Relaxed structures: CaGeO3

In CaGeO3, one Ge atom in 6 (site 2 of 3) was replaced by Cd, Pt or Au. All runs used one cell of 30 atoms, in which the atoms and the lattice relaxed.

Cd substituting for Ge (site 2 of 3) in CaGeO3 (P-1), 1 in 6, spin-polarized, relaxed in r2SCAN:
30
Lattice="7.3485 -0.0397 -0.227 -0.0551 7.6997 0.0228 -0.8686 -1.8988 7.7665" pbc="T T T"
Ca 0.306 2.027 0.225
O 5.238 2.048 0.399
O 4.914 5.357 0.45
Ge 3.221 5.636 0.618
O 3.124 7.312 1.144
O -0.059 -0.157 1.182
O 0.044 4.125 1.558
Ca 5.242 0.092 1.947
O 2.861 4.593 2.051
Ca 5.251 3.887 2.183
O 1.598 2.045 2.347
Cd 1.698 -0.09 2.55
Ge 1.383 3.739 2.608
O 5.28 1.875 3.334
O 5.294 6.018 3.498
O 1.079 4.026 4.282
O 0.796 -0.26 4.424
Ge 5.007 2.122 5.006
Ge 5.031 5.615 5.143
O 4.744 3.864 5.26
Ca 1.115 1.968 5.365
O 3.494 1.381 5.571
O 3.58 -1.418 5.825
Ca 1.204 5.608 5.844
O 6.32 1.713 6.061
O 6.336 5.876 6.289
Ge 3.314 0.079 6.815
O 1.58 0.104 6.913
O 1.201 3.558 7.102
Ca 6.176 3.675 7.442

Cd substituting for Ge (site 2 of 3) in CaGeO3 (P-1), 1 in 6, spin-polarized, relaxed in PBEsol:
30
Lattice="7.3396 -0.0435 -0.1969 -0.0592 7.6029 0.0282 -0.8312 -1.869 7.8786" pbc="T T T"
Ca 0.249 1.901 0.166
O 5.219 1.954 0.465
O 4.924 5.379 0.546
Ge 3.22 5.699 0.622
O 3.237 -0.269 1.249
O -0.015 -0.14 1.323
O -0.039 4.028 1.569
O 1.817 2.083 2.025
O 2.802 4.633 2.044
Ca 5.328 0.023 2.136
Ca 5.159 3.774 2.173
Cd 1.688 -0.005 2.602
Ge 1.357 3.695 2.561
O 5.26 1.856 3.478
O 5.198 5.774 3.558
O 1.131 3.838 4.272
O 0.91 -0.065 4.458
Ge 5.058 2.06 5.178
Ge 5.003 5.477 5.239
Ca 1.203 1.946 5.588
O 4.712 3.758 5.57
Ca 1.161 5.598 5.7
O 3.544 1.309 5.766
O 3.489 6.12 5.978
O 6.398 1.693 6.231
O 6.352 5.829 6.301
O 1.576 0.039 7.041
Ge 3.329 -0.017 6.985
O 1.25 3.674 7.194
Ca 6.22 3.714 7.629

Cd substituting for Ge (site 2 of 3) in CaGeO3 (P-1), 1 in 6, spin-polarized, relaxed in HSE06:
30
Lattice="7.3857 -0.0651 -0.2236 -0.0812 7.7266 0.041 -0.8597 -1.8843 7.8681" pbc="T T T"
Ca 0.274 2.037 0.165
O 5.279 1.974 0.399
O 4.876 5.294 0.455
Ge 3.21 5.667 0.655
O 3.193 7.323 1.223
O -0.084 -0.253 1.273
O -0.026 4.221 1.637
Ca 5.269 0.097 2.064
O 2.811 4.632 2.075
O 1.531 2.114 2.151
Ca 5.224 3.899 2.22
Cd 1.774 0.053 2.53
Ge 1.34 3.762 2.614
O 5.226 1.896 3.427
O 5.283 5.998 3.593
O 1.137 3.952 4.321
O 0.935 -0.181 4.44
Ge 5.029 2.128 5.111
Ge 5.044 5.613 5.244
O 4.78 3.859 5.407
Ca 1.178 2.003 5.573
O 3.548 1.357 5.711
O 3.617 -1.444 5.905
Ca 1.175 5.629 5.851
O 6.372 1.718 6.133
O 6.358 5.886 6.371
Ge 3.345 0.026 6.928
O 1.618 0.066 7.013
O 1.196 3.652 7.234
Ca 6.16 3.681 7.56

Cd substituting for Ge (site 2 of 3) in CaGeO3 (P-1), 1 in 6, spin-polarized, relaxed in r2SCAN0:
30
Lattice="7.324 -0.0523 -0.2307 -0.0677 7.6586 0.0419 -0.8658 -1.8679 7.7837" pbc="T T T"
Ca 0.292 2.036 0.203
O 5.236 1.984 0.401
O 4.857 5.235 0.418
Ge 3.201 5.596 0.615
O 3.171 7.263 1.117
O -0.049 -0.253 1.27
O 0.008 4.146 1.594
Ca 5.225 0.11 1.994
O 2.801 4.61 2.054
Ca 5.203 3.878 2.211
O 1.549 2.077 2.265
Cd 1.817 0.003 2.511
Ge 1.35 3.742 2.609
O 5.18 1.872 3.374
O 5.225 5.992 3.538
O 1.093 3.983 4.287
O 0.913 -0.224 4.385
Ge 4.959 2.118 5.042
Ge 4.996 5.596 5.178
O 4.732 3.848 5.288
Ca 1.129 1.973 5.446
O 3.485 1.364 5.636
O 3.57 -1.401 5.844
Ca 1.17 5.59 5.854
O 6.288 1.702 6.056
O 6.29 5.85 6.309
Ge 3.295 0.058 6.861
O 1.581 0.103 6.975
O 1.173 3.572 7.14
Ca 6.119 3.652 7.448

Pt substituting for Ge (site 2 of 3) in CaGeO3 (P-1), 1 in 6, spin-polarized, relaxed in r2SCAN:
30
Lattice="7.1933 0.1364 -0.1798 0.1251 7.4802 0.1452 -0.8469 -1.7297 7.9213" pbc="T T T"
Ca 0.251 1.813 0.031
O 5.159 1.932 0.482
O 4.954 5.694 0.738
Ge 3.217 5.824 0.741
O 2.903 -0.029 1.334
O 0.229 3.569 1.56
O 0.372 6.796 1.744
O 2.902 4.539 1.968
Ca 5.231 0.144 2.18
Ca 5.216 3.871 2.257
Pt 1.446 0.399 2.61
Ge 1.556 3.627 2.688
O 2.422 2.08 3.028
O 5.325 2.001 3.559
O 5.163 5.819 3.684
O 0.539 0.325 4.203
O 1.069 4.107 4.273
Ge 5.042 2.211 5.23
Ge 4.965 5.553 5.356
Ca 1.335 2.173 5.579
O 4.61 3.862 5.667
Ca 1.197 5.809 5.679
O 3.58 1.43 5.866
O 3.486 6.204 6.109
O 6.386 1.937 6.294
O 6.286 5.95 6.426
Ge 3.233 0.135 7.062
O 1.513 0.264 7.103
O 1.378 3.9 7.257
Ca 6.233 3.844 7.738

Pt substituting for Ge (site 2 of 3) in CaGeO3 (P-1), 1 in 6, spin-polarized, relaxed in PBEsol:
30
Lattice="7.1682 0.132 -0.2197 0.1194 7.4801 0.1477 -0.8875 -1.7253 7.8985" pbc="T T T"
O 5.167 1.898 0.455
O 4.931 5.719 0.729
Ge 3.182 5.837 0.739
O 2.893 -0.011 1.359
O 0.2 3.572 1.532
O 0.424 6.678 1.783
O 2.904 4.508 1.944
Ca 5.267 0.12 2.147
Ca 5.2 3.874 2.208
Pt 1.418 0.404 2.598
Ge 1.523 3.635 2.676
O 2.371 2.078 3.063
O 5.265 2.006 3.495
O 5.157 5.796 3.627
O 0.445 0.366 4.156
O 1.02 4.12 4.263
Ge 4.987 2.214 5.174
Ge 4.914 5.552 5.304
Ca 1.292 2.185 5.545
Ca 1.129 5.828 5.639
O 4.549 3.862 5.657
O 3.517 1.445 5.829
O 3.412 6.209 6.021
O 6.344 1.944 6.238
O 6.226 5.966 6.392
Ge 3.19 0.122 7.011
O 1.461 0.252 7.049
O 1.309 3.924 7.215
Ca 6.159 3.847 7.676
Ca -0.621 0.109 7.919

Pt substituting for Ge (site 2 of 3) in CaGeO3 (P-1), 1 in 6, spin-polarized, relaxed in HSE06:
30
Lattice="7.2197 0.1416 -0.1852 0.1301 7.5063 0.1339 -0.856 -1.7487 7.9537" pbc="T T T"
O 5.178 1.928 0.452
O 4.962 5.699 0.739
Ge 3.227 5.824 0.747
O 2.891 -0.067 1.346
O 0.238 3.576 1.575
O 0.343 6.842 1.758
O 2.912 4.532 1.963
Ca 5.213 0.152 2.188
Ca 5.246 3.891 2.26
Pt 1.44 0.383 2.612
Ge 1.574 3.617 2.69
O 2.411 2.054 2.981
O 5.313 2.021 3.583
O 5.197 5.836 3.688
O 0.574 0.311 4.217
O 1.124 4.092 4.284
Ge 5.043 2.237 5.252
Ge 5 5.58 5.359
Ca 1.32 2.166 5.611
O 4.651 3.895 5.688
Ca 1.219 5.799 5.698
O 3.585 1.465 5.905
O 3.392 -1.25 5.95
O 6.39 1.953 6.309
O 6.323 5.971 6.423
Ge 3.244 0.14 7.067
O 1.524 0.245 7.115
O 1.378 3.89 7.298
Ca 6.247 3.866 7.772
Ca -0.607 0.093 7.959

Pt substituting for Ge (site 2 of 3) in CaGeO3 (P-1), 1 in 6, spin-polarized, relaxed in r2SCAN0:
30
Lattice="7.1639 0.133 -0.1809 0.1215 7.4508 0.1411 -0.8448 -1.7262 7.8872" pbc="T T T"
O 5.131 1.922 0.469
O 4.931 5.656 0.724
Ge 3.209 5.798 0.737
O 2.895 -0.048 1.322
O 0.235 3.553 1.56
O 0.377 6.778 1.751
O 2.878 4.524 1.948
Ca 5.199 0.143 2.168
Ca 5.193 3.851 2.245
Pt 1.454 0.388 2.598
Ge 1.556 3.613 2.672
O 2.391 2.067 2.988
O 5.295 1.987 3.55
O 5.121 5.799 3.675
O 0.557 0.32 4.181
O 1.082 4.09 4.246
Ge 5.01 2.201 5.205
Ge 4.929 5.526 5.333
Ca 1.328 2.167 5.56
O 4.587 3.844 5.616
Ca 1.186 5.776 5.665
O 3.573 1.413 5.845
O 3.472 6.181 6.087
O 6.348 1.935 6.256
O 6.244 5.916 6.39
Ge 3.213 0.132 7.029
O 1.508 0.264 7.074
O 1.377 3.879 7.233
Ca 6.209 3.824 7.706
Ca -0.602 0.092 7.906

Au substituting for Ge (site 2 of 3) in CaGeO3 (P-1), 1 in 6, spin-polarized, relaxed in r2SCAN:
30
Lattice="7.1919 0.1493 -0.1529 0.1476 7.4478 0.1779 -0.8176 -1.6972 7.9305" pbc="T T T"
O 5.142 1.942 0.521
O 4.993 5.652 0.769
Ge 3.258 5.796 0.759
O 2.939 0.003 1.265
O 0.276 3.497 1.603
O 0.345 6.852 1.725
O 2.928 4.523 1.998
Ca 5.218 0.16 2.178
Ca 5.252 3.868 2.329
Au 1.494 0.408 2.587
Ge 1.595 3.601 2.742
O 2.455 2.094 3.24
O 5.409 1.963 3.607
O 5.15 5.836 3.735
O 0.554 0.449 4.24
O 1.066 4.175 4.284
Ge 5.09 2.202 5.275
Ge 4.974 5.542 5.406
Ca 1.411 2.228 5.596
O 4.589 3.847 5.639
Ca 1.22 5.829 5.722
O 3.637 1.404 5.897
O 3.507 6.166 6.206
O 6.429 1.985 6.355
O 6.303 5.933 6.469
Ge 3.244 0.144 7.112
O 1.525 0.304 7.113
O 1.431 3.912 7.298
Ca 6.306 3.855 7.81
Ca -0.585 0.081 7.959

Au substituting for Ge (site 2 of 3) in CaGeO3 (P-1), 1 in 6, spin-polarized, relaxed in PBEsol:
30
Lattice="7.1832 0.1443 -0.1793 0.1418 7.4366 0.1753 -0.8449 -1.6959 7.919" pbc="T T T"
O 5.162 1.922 0.505
Ge 3.235 5.789 0.746
O 4.984 5.665 0.764
O 2.923 0.013 1.269
O 0.255 3.504 1.576
O 0.344 6.794 1.734
O 2.94 4.485 1.98
Ca 5.211 0.153 2.157
Ca 5.253 3.869 2.281
Au 1.464 0.39 2.591
Ge 1.577 3.59 2.727
O 2.417 2.063 3.235
O 5.339 1.983 3.559
O 5.154 5.805 3.691
O 0.531 0.431 4.242
O 1.052 4.162 4.279
Ge 5.057 2.198 5.242
Ge 4.96 5.543 5.373
Ca 1.364 2.204 5.568
O 4.602 3.848 5.695
Ca 1.187 5.833 5.687
O 3.584 1.429 5.88
O 3.468 6.166 6.142
O 6.407 1.956 6.317
O 6.287 5.948 6.446
Ge 3.221 0.139 7.086
O 1.494 0.292 7.092
O 1.377 3.905 7.267
Ca 6.25 3.845 7.743
Ca -0.597 0.093 7.945

Au substituting for Ge (site 2 of 3) in CaGeO3 (P-1), 1 in 6, spin-polarized, relaxed in r2SCAN0:
30
Lattice="7.1272 0.1638 -0.1245 0.1625 7.4244 0.1794 -0.7837 -1.6911 7.8721" pbc="T T T"
Ca 7.141 5.542 0.016
O 5.068 1.954 0.53
O 4.987 5.607 0.774
Ge 3.275 5.803 0.779
O 2.953 0.03 1.231
O 0.309 3.462 1.623
O 0.409 6.861 1.753
O 2.898 4.577 2.022
Ca 5.217 0.166 2.174
Ca 5.202 3.865 2.409
Au 1.55 0.478 2.543
Ge 1.615 3.607 2.751
O 2.503 2.136 3.219
O 5.496 1.905 3.62
O 5.123 5.889 3.757
O 0.503 0.542 4.148
O 1.045 4.156 4.272
Ge 5.063 2.195 5.246
O 4.429 3.816 5.341
Ge 4.919 5.491 5.388
Ca 1.447 2.255 5.582
Ca 1.223 5.767 5.726
O 3.655 1.34 5.851
O 3.492 6.105 6.231
O 6.363 2.073 6.361
O 6.238 5.831 6.46
O 1.51 0.309 7.032
Ge 3.215 0.126 7.078
O 1.496 3.899 7.269
Ca -0.592 0.092 7.897
